Relaxed structures: HfZrTiN3

A uniaxial stress strained HfZrTiN3 along [100]. Positive strain is tensile. Indices refer to the conventional cell of the ordered crystal (Imm2). The atoms and the rest of the lattice relaxed, so that the only stress is the imposed one.

HfZrTiN3 (Imm2), -1.6% uniaxial strain along [100], relaxed in r2SCAN:
{"group": "Imm2", "cell": {"a": 3.11, "b": 4.474, "c": 9.533}, "sites": [["Hf", "2a", 0, 0, 0.6684], ["N", "2b", 0, 0.5, 0.3283], ["N", "2b", 0, 0.5, 0.6738], ["N", "2b", 0, 0.5, 0.9982], ["Ti", "2a", 0, 0, 0.3347], ["Zr", "2a", 0, 0, 0.9967]]}

HfZrTiN3 (Imm2), -1.6% uniaxial strain along [100], relaxed in PBEsol:
{"group": "Imm2", "cell": {"a": 3.088, "b": 4.447, "c": 9.467}, "sites": [["Hf", "2b", 0, 0.5, 0.6677], ["N", "2a", 0, 0, 0.3292], ["N", "2a", 0, 0, 0.6745], ["N", "2a", 0, 0, 0.9965], ["Ti", "2b", 0, 0.5, 0.3344], ["Zr", "2b", 0, 0.5, 0.9976]]}

HfZrTiN3 (Imm2), -0.8% uniaxial strain along [100], relaxed in r2SCAN:
{"group": "Imm2", "cell": {"a": 3.135, "b": 4.47, "c": 9.502}, "sites": [["Hf", "2b", 0, 0.5, 0.6684], ["N", "2a", 0, 0, 0.3284], ["N", "2a", 0, 0, 0.6734], ["N", "2a", 0, 0, 0.9985], ["Ti", "2b", 0, 0.5, 0.3346], ["Zr", "2b", 0, 0.5, 0.9967]]}

HfZrTiN3 (Imm2), -0.8% uniaxial strain along [100], relaxed in PBEsol:
{"group": "Imm2", "cell": {"a": 3.113, "b": 4.444, "c": 9.434}, "sites": [["Hf", "2b", 0, 0.5, 0.6678], ["N", "2a", 0, 0, 0.3293], ["N", "2a", 0, 0, 0.6742], ["N", "2a", 0, 0, 0.9968], ["Ti", "2b", 0, 0.5, 0.3344], ["Zr", "2b", 0, 0.5, 0.9976]]}

HfZrTiN3 (Imm2), +0.8% uniaxial strain along [100], relaxed in r2SCAN:
{"group": "Imm2", "cell": {"a": 3.185, "b": 4.462, "c": 9.445}, "sites": [["Hf", "2a", 0, 0, 0.6684], ["N", "2b", 0, 0.5, 0.3286], ["N", "2b", 0, 0.5, 0.6727], ["N", "2b", 0, 0.5, 0.999], ["Ti", "2a", 0, 0, 0.3345], ["Zr", "2a", 0, 0, 0.9968]]}

HfZrTiN3 (Imm2), +0.8% uniaxial strain along [100], relaxed in PBEsol:
{"group": "Imm2", "cell": {"a": 3.163, "b": 4.437, "c": 9.371}, "sites": [["Hf", "2b", 0, 0.5, 0.6677], ["N", "2a", 0, 0, 0.3294], ["N", "2a", 0, 0, 0.6735], ["N", "2a", 0, 0, 0.9974], ["Ti", "2b", 0, 0.5, 0.3343], ["Zr", "2b", 0, 0.5, 0.9977]]}

HfZrTiN3 (Imm2), +1.6% uniaxial strain along [100], relaxed in r2SCAN:
{"group": "Imm2", "cell": {"a": 3.211, "b": 4.457, "c": 9.419}, "sites": [["Hf", "2a", 0, 0, 0.6684], ["N", "2b", 0, 0.5, 0.3287], ["N", "2b", 0, 0.5, 0.6723], ["N", "2b", 0, 0.5, 0.9993], ["Ti", "2a", 0, 0, 0.3344], ["Zr", "2a", 0, 0, 0.9969]]}

HfZrTiN3 (Imm2), +1.6% uniaxial strain along [100], relaxed in PBEsol:
{"group": "Imm2", "cell": {"a": 3.188, "b": 4.432, "c": 9.342}, "sites": [["Hf", "2a", 0, 0, 0.6677], ["N", "2b", 0, 0.5, 0.3294], ["N", "2b", 0, 0.5, 0.6732], ["N", "2b", 0, 0.5, 0.9977], ["Ti", "2a", 0, 0, 0.3343], ["Zr", "2a", 0, 0, 0.9977]]}

HfZrTiN3 (Imm2), +1.6% uniaxial strain along [100], other dimensions held, relaxed in r2SCAN:
{"group": "Imm2", "cell": {"a": 3.211, "b": 4.466, "c": 9.473}, "sites": [["Hf", "2a", 0, 0, 0.6686], ["N", "2b", 0, 0.5, 0.3285], ["N", "2b", 0, 0.5, 0.6722], ["N", "2b", 0, 0.5, 0.9996], ["Ti", "2a", 0, 0, 0.3345], ["Zr", "2a", 0, 0, 0.9966]]}

HfZrTiN3 (Imm2), +1.6% uniaxial strain along [100], other dimensions held, relaxed in PBEsol:
{"group": "Imm2", "cell": {"a": 3.188, "b": 4.44, "c": 9.401}, "sites": [["Hf", "2b", 0, 0.5, 0.668], ["N", "2a", 0, 0, 0.3293], ["N", "2a", 0, 0, 0.673], ["N", "2a", 0, 0, 0.9979], ["Ti", "2b", 0, 0.5, 0.3343], ["Zr", "2b", 0, 0.5, 0.9974]]}
